Relaxed structures from a DFT study of Nb on Sn's site in SnO2 (P42/mnm)

They can include metastable forms and reference structures, such as a clean host or a free molecule. Learned potentials proposed many of the starting structures, and made any amorphous part.

A periodic cell (NbO48Sn23, charge +1), relaxed in r2SCAN:
72
Lattice="9.5187 0 0 0 9.5187 0 0 0 9.6027" pbc="T T T"
Nb 0.001 0.002 0
O 8.613 0.904 1.519
O 0.906 8.614 1.52
O 3.823 0.917 1.594
Sn 2.389 2.388 1.601
Sn 7.125 2.394 1.595
O 0.918 3.824 1.594
O 5.678 3.842 1.599
O 3.842 5.676 1.6
O 8.602 5.695 1.594
Sn 2.394 7.125 1.595
Sn 7.132 7.131 1.6
O 5.697 8.603 1.595
Sn 0.002 -0.001 3.208
Sn 4.76 0 3.197
O 1.444 1.443 3.181
O 6.233 1.444 3.191
O 3.3 3.298 3.204
O 8.077 3.285 3.191
Sn 0.001 4.759 3.197
Sn 4.761 4.759 3.204
O 1.444 6.233 3.191
O 6.222 6.221 3.204
O 3.287 8.075 3.191
O 8.078 8.075 3.182
O 3.833 0.922 4.8
O 8.596 0.923 4.801
Sn 2.373 2.372 4.8
Sn 7.139 2.38 4.8
O 0.923 3.833 4.799
O 5.687 3.835 4.8
O 3.835 5.685 4.8
O 8.597 5.686 4.8
Sn 2.382 7.138 4.8
Sn 7.148 7.146 4.8
O 0.925 8.595 4.801
O 5.688 8.597 4.799
Sn 0.001 0 6.395
Sn 4.76 0 6.402
O 1.444 1.444 6.418
O 6.232 1.445 6.408
O 3.299 3.298 6.396
O 8.076 3.286 6.409
Sn 0.001 4.759 6.402
Sn 4.761 4.76 6.396
O 1.444 6.233 6.408
O 6.221 6.221 6.396
O 3.288 8.075 6.408
O 8.077 8.075 6.418
O 3.823 0.916 8.005
Sn 2.389 2.388 7.999
Sn 7.127 2.393 8.004
O 0.918 3.823 8.005
O 5.678 3.842 8
O 3.841 5.677 8
O 8.602 5.694 8.005
Sn 2.393 7.127 8.004
Sn 7.133 7.132 8
O 5.697 8.603 8.005
O 8.614 0.904 8.078
O 0.906 8.614 8.081
Sn 4.76 0 9.601
O 1.418 1.42 9.601
O 6.212 1.462 9.601
O 3.298 3.297 9.601
O 8.06 3.305 9.601
Sn 0.001 4.759 9.601
Sn 4.76 4.76 9.601
O 1.462 6.212 9.601
O 6.222 6.223 9.601
O 3.309 8.057 9.601
O 8.101 8.099 9.601

A periodic cell (NbO96Sn47, charge +1), relaxed in r2SCAN:
144
Lattice="-9.5187 -9.5187 0 9.5187 -9.5187 0 0 -9.5187 9.6027" pbc="T T T"
O -1.454 -15.735 0
Sn -0.001 -14.273 0
O -3.306 -12.824 0
O 1.458 -12.827 0
O -6.216 -10.974 0
O -1.456 -10.975 0
O 3.309 -10.977 0
Sn -4.754 -9.519 0
Sn 0 -9.519 0
Sn 4.754 -9.518 0
O -8.1 -8.099 0
O -3.309 -8.06 0
O 1.456 -8.062 0
O 6.216 -8.064 0
O -6.222 -6.223 0
O -1.459 -6.21 0
O 3.306 -6.213 0
Sn -4.759 -4.759 0
Sn 0 -4.765 0
Sn 4.759 -4.759 0
O -3.296 -3.296 0
O 1.455 -3.303 0
O -1.419 -1.419 0
Nb 0 0.001 0.001
O -0.908 -18.132 1.528
O -8.612 -10.426 1.528
Sn -2.394 -16.644 1.597
Sn 2.388 -16.65 1.604
O -3.838 -15.199 1.602
O 0.92 -15.218 1.594
O -5.681 -13.357 1.602
O -0.926 -13.358 1.602
O 3.836 -13.356 1.599
Sn -7.125 -11.912 1.597
Sn -2.381 -11.899 1.6
Sn 2.38 -11.899 1.6
Sn 7.131 -11.906 1.604
O -3.839 -10.444 1.603
O 0.925 -10.444 1.601
O 5.7 -10.439 1.594
O -5.7 -8.599 1.594
O -0.925 -8.594 1.601
O 3.839 -8.593 1.602
Sn -2.38 -7.139 1.6
Sn 2.381 -7.138 1.6
O -3.837 -5.682 1.599
O 0.925 -5.679 1.602
O -0.92 -3.819 1.594
O -1.443 -20.481 3.183
Sn 0 -19.038 3.214
O -3.287 -17.595 3.191
O 1.443 -17.594 3.183
O -1.442 -15.751 3.191
O -6.214 -15.733 3.201
O 3.3 -15.737 3.205
Sn -4.759 -14.278 3.204
Sn 0.003 -14.28 3.2
Sn 4.76 -14.278 3.201
O -8.077 -12.805 3.192
O -3.304 -12.823 3.202
O 1.457 -12.826 3.201
O 6.218 -12.819 3.204
O -6.232 -10.961 3.192
O -1.454 -10.973 3.202
O 3.307 -10.976 3.201
Sn -4.761 -9.516 3.2
Sn 0 -9.519 3.197
Sn 4.761 -9.522 3.2
O -3.307 -8.062 3.201
O 1.454 -8.065 3.201
O -1.457 -6.212 3.201
Sn -0.003 -4.758 3.2
O -0.924 -22.869 4.802
Sn -2.377 -21.414 4.804
O -3.832 -19.961 4.801
O 0.925 -19.963 4.798
O -0.925 -18.113 4.798
O 3.832 -18.114 4.802
Sn -2.38 -16.657 4.801
Sn 2.377 -16.661 4.804
O -3.834 -15.203 4.801
O 0.923 -15.205 4.801
O 5.685 -15.203 4.802
O -5.685 -13.353 4.801
O -0.924 -13.351 4.801
O 3.834 -13.353 4.802
Sn -7.138 -11.899 4.802
Sn -2.377 -11.896 4.799
Sn 2.38 -11.899 4.801
O -3.832 -10.442 4.801
O 0.925 -10.444 4.805
O -0.925 -8.594 4.805
O 3.832 -8.595 4.801
Sn -2.381 -7.138 4.801
Sn 2.377 -7.142 4.798
O 0.923 -5.687 4.801
Sn 0.003 -23.798 6.403
O 1.457 -22.344 6.402
O -1.454 -20.491 6.401
O 3.307 -20.495 6.402
Sn -4.761 -19.035 6.402
Sn 0 -19.037 6.406
Sn 4.761 -19.04 6.403
O -3.307 -17.581 6.402
O 1.454 -17.583 6.401
O 6.232 -17.595 6.411
O 8.076 -15.751 6.411
O -6.218 -15.737 6.398
O -1.457 -15.731 6.401
O 3.304 -15.733 6.401
Sn -4.759 -14.278 6.401
Sn -0.003 -14.277 6.402
Sn 4.759 -14.278 6.399
O -3.3 -12.819 6.399
O 1.442 -12.805 6.411
O 6.214 -12.823 6.401
O -1.443 -10.963 6.419
O 3.287 -10.961 6.411
Sn 0 -9.519 6.389
O 1.444 -8.075 6.419
O 0.92 -24.737 8.009
O -0.926 -22.877 8.001
O 3.836 -22.874 8.004
Sn -2.381 -21.418 8.003
Sn 2.38 -21.417 8.003
O -3.839 -19.963 8
O 0.925 -19.963 8.002
O 5.7 -19.957 8.009
O -5.7 -18.118 8.009
O -0.926 -18.112 8.002
O 3.839 -18.112 8.001
Sn -2.38 -16.658 8.003
Sn 2.381 -16.657 8.003
Sn -7.131 -16.65 7.999
Sn 7.125 -16.644 8.005
O -3.837 -15.201 8.003
O 0.925 -15.198 8
O 5.681 -15.199 8.001
O 3.837 -13.356 8.001
O -0.92 -13.338 8.009
Sn -2.387 -11.906 7.999
Sn 2.393 -11.912 8.006
O 8.612 -18.13 8.074
O 0.908 -10.425 8.074

A periodic cell (NbO48Sn23, charge +1), relaxed in HSE06:
72
Lattice="9.5187 0 0 0 9.5187 0 0 0 9.6027" pbc="T T T"
Nb 0.001 0.002 0
O 8.615 0.902 1.519
O 0.904 8.616 1.52
O 3.825 0.915 1.594
Sn 2.389 2.388 1.601
Sn 7.125 2.394 1.595
O 0.917 3.826 1.595
O 5.676 3.844 1.6
O 3.844 5.675 1.6
O 8.604 5.693 1.594
Sn 2.394 7.125 1.595
Sn 7.132 7.131 1.6
O 5.695 8.605 1.595
Sn 0.002 -0.001 3.208
Sn 4.76 0 3.197
O 1.446 1.445 3.181
O 6.235 1.446 3.191
O 3.297 3.296 3.204
O 8.075 3.283 3.191
Sn 0.001 4.759 3.197
Sn 4.761 4.76 3.204
O 1.446 6.235 3.191
O 6.224 6.223 3.204
O 3.285 8.072 3.191
O 8.076 8.073 3.182
O 3.835 0.92 4.8
O 8.598 0.921 4.801
Sn 2.373 2.372 4.8
Sn 7.139 2.38 4.8
O 0.921 3.834 4.799
O 5.685 3.837 4.8
O 3.837 5.683 4.8
O 8.599 5.684 4.8
Sn 2.382 7.138 4.8
Sn 7.148 7.146 4.8
O 0.924 8.597 4.801
O 5.686 8.599 4.799
Sn 0.001 0 6.395
Sn 4.76 0 6.402
O 1.446 1.446 6.418
O 6.234 1.447 6.408
O 3.297 3.296 6.396
O 8.074 3.284 6.409
Sn 0.001 4.759 6.402
Sn 4.761 4.76 6.396
O 1.446 6.235 6.408
O 6.223 6.223 6.396
O 3.286 8.072 6.408
O 8.075 8.073 6.418
O 3.825 0.914 8.005
Sn 2.389 2.388 7.999
Sn 7.127 2.393 8.004
O 0.916 3.825 8.005
O 5.676 3.844 8
O 3.843 5.675 8
O 8.604 5.692 8.005
Sn 2.393 7.127 8.004
Sn 7.133 7.132 8
O 5.695 8.605 8.005
O 8.616 0.902 8.078
O 0.905 8.616 8.082
Sn 4.761 0 9.601
O 1.42 1.422 9.601
O 6.214 1.464 9.601
O 3.296 3.294 9.601
O 8.058 3.303 9.601
Sn 0.001 4.759 9.601
Sn 4.76 4.761 9.601
O 1.464 6.214 9.601
O 6.224 6.225 9.601
O 3.307 8.055 9.601
O 8.099 8.097 9.601

A periodic cell (NbO48Sn23, net moment 1 μB), relaxed in HSE06:
72
Lattice="9.5187 0 0 0 9.5187 0 0 0 9.6027" pbc="T T T"
Nb 0.001 0 0.007
O 3.83 0.917 1.595
O 8.603 0.916 1.603
Sn 2.381 2.379 1.603
Sn 7.147 2.373 1.6
O 0.919 3.829 1.595
O 5.684 3.837 1.594
O 3.837 5.682 1.594
O 8.602 5.689 1.595
Sn 2.375 7.145 1.601
Sn 7.141 7.139 1.603
O 0.918 8.602 1.603
O 5.691 8.602 1.595
Sn 0.001 0 3.201
Sn 4.761 0 3.197
O 1.463 1.462 3.2
O 6.213 1.46 3.199
O 3.305 3.303 3.197
O 8.061 3.306 3.199
Sn 0.001 4.759 3.197
Sn 4.76 4.759 3.195
O 1.46 6.213 3.2
O 6.216 6.215 3.197
O 3.308 8.059 3.2
O 8.058 8.056 3.2
O 3.84 0.923 4.798
O 8.596 0.923 4.796
Sn 2.384 2.383 4.798
Sn 7.139 2.381 4.798
O 0.925 3.84 4.799
O 5.681 3.839 4.799
O 3.84 5.679 4.799
O 8.596 5.678 4.798
Sn 2.383 7.137 4.798
Sn 7.137 7.136 4.798
O 0.925 8.595 4.796
O 5.681 8.596 4.799
Sn 0.001 0 6.387
Sn 4.761 0 6.399
O 1.463 1.462 6.399
O 6.215 1.459 6.398
O 3.305 3.303 6.4
O 8.062 3.304 6.399
Sn 0.001 4.759 6.399
Sn 4.76 4.759 6.403
O 1.459 6.214 6.398
O 6.216 6.215 6.4
O 3.306 8.06 6.398
O 8.058 8.055 6.399
O 3.83 0.916 8.003
O 8.608 0.911 7.996
Sn 2.383 2.382 7.996
Sn 7.147 2.372 7.998
O 0.918 3.83 8.003
O 5.684 3.836 8.003
O 3.837 5.682 8.003
O 8.603 5.688 8.003
Sn 2.374 7.146 7.997
Sn 7.138 7.137 7.996
O 0.913 8.607 7.997
O 5.69 8.602 8.003
Sn 4.761 0 9.601
O 1.437 1.436 9.599
O 6.217 1.459 9.599
O 3.296 3.294 9.601
O 8.062 3.302 9.599
Sn 0.001 4.759 9.602
Sn 4.761 4.759 9.6
O 1.46 6.217 9.6
O 6.225 6.224 9.601
O 3.303 8.059 9.6
O 8.085 8.082 9.599

A periodic cell (NbO48Sn23, charge +1), relaxed in DD-RSH-CAM:
72
Lattice="9.5187 0 0 0 9.5187 0 0 0 9.6027" pbc="T T T"
Nb 0.001 0.001 0
O 8.62 0.899 1.52
O 0.901 8.619 1.521
O 3.829 0.915 1.595
Sn 2.385 2.384 1.606
Sn 7.123 2.397 1.593
O 0.916 3.829 1.595
O 5.673 3.847 1.599
O 3.848 5.671 1.598
O 8.604 5.69 1.595
Sn 2.397 7.122 1.593
Sn 7.136 7.136 1.606
O 5.691 8.605 1.595
Sn 0.002 0 3.211
Sn 4.76 0 3.198
O 1.446 1.445 3.189
O 6.235 1.453 3.189
O 3.296 3.294 3.202
O 8.068 3.284 3.189
Sn 0.001 4.759 3.198
Sn 4.76 4.76 3.204
O 1.453 6.235 3.189
O 6.225 6.225 3.202
O 3.286 8.066 3.189
O 8.075 8.073 3.189
O 3.838 0.918 4.8
O 8.599 0.92 4.8
Sn 2.377 2.376 4.8
Sn 7.138 2.382 4.8
O 0.919 3.837 4.8
O 5.682 3.839 4.799
O 3.839 5.68 4.8
O 8.601 5.681 4.8
Sn 2.383 7.137 4.8
Sn 7.144 7.143 4.8
O 0.922 8.599 4.8
O 5.683 8.601 4.8
Sn 0.001 0 6.39
Sn 4.76 0 6.402
O 1.446 1.446 6.411
O 6.234 1.453 6.41
O 3.296 3.294 6.397
O 8.067 3.284 6.41
Sn 0.001 4.759 6.402
Sn 4.76 4.759 6.395
O 1.453 6.234 6.41
O 6.225 6.225 6.397
O 3.286 8.066 6.41
O 8.075 8.073 6.411
O 3.829 0.914 8.005
Sn 2.385 2.384 7.994
Sn 7.123 2.397 8.007
O 0.916 3.829 8.005
O 5.673 3.848 8.001
O 3.848 5.671 8.001
O 8.605 5.69 8.005
Sn 2.397 7.123 8.007
Sn 7.136 7.135 7.994
O 5.692 8.605 8.005
O 8.62 0.899 8.077
O 0.901 8.619 8.079
Sn 4.76 0 9.601
O 1.419 1.419 9.601
O 6.215 1.467 9.601
O 3.287 3.286 9.601
O 8.054 3.303 9.601
Sn 0.001 4.759 9.601
Sn 4.76 4.76 9.601
O 1.467 6.215 9.601
O 6.233 6.233 9.601
O 3.305 8.052 9.601
O 8.101 8.1 9.601

A periodic cell (NbO48Sn23, net moment 1 μB), relaxed in DD-RSH-CAM:
72
Lattice="9.5187 0 0 0 9.5187 0 0 0 9.6027" pbc="T T T"
Nb 0.001 0 0.007
O 3.833 0.915 1.595
O 8.603 0.916 1.61
Sn 2.379 2.378 1.604
Sn 7.146 2.374 1.6
O 0.917 3.833 1.595
O 5.681 3.84 1.594
O 3.84 5.679 1.594
O 8.604 5.686 1.595
Sn 2.375 7.144 1.601
Sn 7.142 7.141 1.604
O 0.918 8.602 1.61
O 5.688 8.603 1.595
Sn 0.001 0 3.201
Sn 4.761 0 3.197
O 1.465 1.464 3.202
O 6.215 1.462 3.2
O 3.303 3.301 3.197
O 8.058 3.304 3.2
Sn 0.001 4.759 3.197
Sn 4.76 4.759 3.195
O 1.463 6.215 3.2
O 6.218 6.217 3.197
O 3.306 8.056 3.2
O 8.056 8.054 3.202
O 3.843 0.92 4.798
O 8.598 0.921 4.795
Sn 2.384 2.383 4.798
Sn 7.139 2.381 4.798
O 0.922 3.842 4.799
O 5.679 3.841 4.799
O 3.842 5.677 4.799
O 8.599 5.676 4.798
Sn 2.383 7.137 4.798
Sn 7.137 7.136 4.798
O 0.922 8.598 4.795
O 5.678 8.598 4.799
Sn 0.001 0 6.386
Sn 4.761 0 6.399
O 1.466 1.464 6.398
O 6.217 1.461 6.398
O 3.303 3.301 6.399
O 8.059 3.302 6.398
Sn 0.001 4.759 6.399
Sn 4.76 4.759 6.403
O 1.462 6.216 6.398
O 6.218 6.218 6.399
O 3.304 8.057 6.398
O 8.056 8.053 6.398
O 3.834 0.914 8.002
O 8.608 0.911 7.989
Sn 2.382 2.381 7.995
Sn 7.147 2.373 7.998
O 0.916 3.833 8.003
O 5.681 3.839 8.003
O 3.84 5.679 8.003
O 8.605 5.685 8.002
Sn 2.375 7.145 7.997
Sn 7.139 7.138 7.995
O 0.913 8.607 7.989
O 5.687 8.604 8.003
Sn 4.761 0 9.601
O 1.44 1.438 9.599
O 6.22 1.461 9.599
O 3.292 3.29 9.601
O 8.06 3.299 9.599
Sn 0.001 4.759 9.602
Sn 4.761 4.759 9.6
O 1.461 6.22 9.599
O 6.229 6.228 9.602
O 3.3 8.057 9.599
O 8.082 8.08 9.599
